Crystal record: Cu2NiAu3Ag3In6 (R3)

This crystal was modelled from NiAuAgIn2 (P3m1; itself made from Ni2In3 by substitution) by replacing 66.7% of the Ni by Cu in an ordered pattern.

The geometry is from r2SCAN (VASP, 500 eV cutoff) under symmetry constraints. Values from PBEsol (VASP) and the machine-learned potential PET-OMat-S follow a separate relaxation.

Computing times, on virtual CPUs of a shared Intel Xeon server
Method | k-points | One run
r2SCAN (VASP) | 5×5×5 | not given
r2SCAN (GPAW) | 5×5×5 | 6.5 min on 8 CPUs
PBEsol (VASP) | 5×5×5 | not given
PET-OMat-S | n/a | under 1 s on 1 CPU
One run is the wall time to compute the 15-atom cell from scratch, at fixed geometry with those k-points, plus any analysis of its bands, orbitals and charges, which differs between methods.

In a related crystal, the density of states within 0.4 eV of E_F still moved on a denser k-mesh. The properties listed below are for a state with no moment on Ni. The density of states is a broadened average over interpolated bands, and can be 20% or more from the value at the Fermi level itself.

The crystal is trigonal, R3 (No. 146, hexagonal axes), with a = 7.784 Å, c = 16.652 Å. Its sites are Ni 3a (0, 0, 0.2853); Cu 3a (0, 0, 0.6206), 3a (0, 0, 0.9587); Ag 9b (0.3341, 0.3290, 0.0550); In 3a (0, 0, 0.1247), 3a (0, 0, 0.4489), 3a (0, 0, 0.7912), 9b (0.3279, 0.3306, 0.2230); Au 9b (0.3315, 0, 0.3121).

Method | Formation energy (eV/atom) | Volume per atom (Å³) | Bulk modulus (GPa) | Density of states within 0.4 eV of E_F (states/eV per atom)
r2SCAN | −0.081 | 19.42 | n/a | 0.32
PBEsol | −0.063 | 18.92 | n/a | 0.33
PET-OMat-S | −0.062 | 19.98 | 77 | n/a

It has no band gap in r2SCAN.

At 0 K, PET-OMat-S finds no imaginary vibration at the zone centre.